Relaxed structures: Pd3Sn

In Pd3Sn, one Sn atom in 8 was replaced by Sb or Bi. All runs used one cell of 32 atoms, in which the atoms and the lattice relaxed.

Sb substituting for Sn in Pd3Sn (Pm-3m), 1 in 8, relaxed in r2SCAN (VASP):
{"group": "Pm-3m", "cell": {"a": 8.016}, "sites": [["Pd", "12i", 0, 0.2499, 0.2499], ["Pd", "12j", 0.2498, 0.2498, 0.5], ["Sb", "1a", 0, 0, 0], ["Sn", "1b", 0.5, 0.5, 0.5], ["Sn", "3c", 0, 0.5, 0.5], ["Sn", "3d", 0, 0, 0.5]]}

Sb substituting for Sn in Pd3Sn (Pm-3m), 1 in 8, relaxed in PBEsol (VASP):
{"group": "Pm-3m", "cell": {"a": 7.951}, "sites": [["Pd", "12i", 0, 0.2499, 0.2499], ["Pd", "12j", 0.2498, 0.2498, 0.5], ["Sb", "1a", 0, 0, 0], ["Sn", "1b", 0.5, 0.5, 0.5], ["Sn", "3c", 0, 0.5, 0.5], ["Sn", "3d", 0, 0, 0.5]]}

Bi substituting for Sn in Pd3Sn (Pm-3m), 1 in 8, relaxed in r2SCAN (VASP):
{"group": "Pm-3m", "cell": {"a": 8.037}, "sites": [["Bi", "1a", 0, 0, 0], ["Pd", "12i", 0, 0.2532, 0.2532], ["Pd", "12j", 0.2505, 0.2505, 0.5], ["Sn", "1b", 0.5, 0.5, 0.5], ["Sn", "3c", 0, 0.5, 0.5], ["Sn", "3d", 0, 0, 0.5]]}

Bi substituting for Sn in Pd3Sn (Pm-3m), 1 in 8, relaxed in PBEsol (VASP):
{"group": "Pm-3m", "cell": {"a": 7.971}, "sites": [["Bi", "1a", 0, 0, 0], ["Pd", "12i", 0, 0.2529, 0.2529], ["Pd", "12j", 0.2505, 0.2505, 0.5], ["Sn", "1b", 0.5, 0.5, 0.5], ["Sn", "3c", 0, 0.5, 0.5], ["Sn", "3d", 0, 0, 0.5]]}
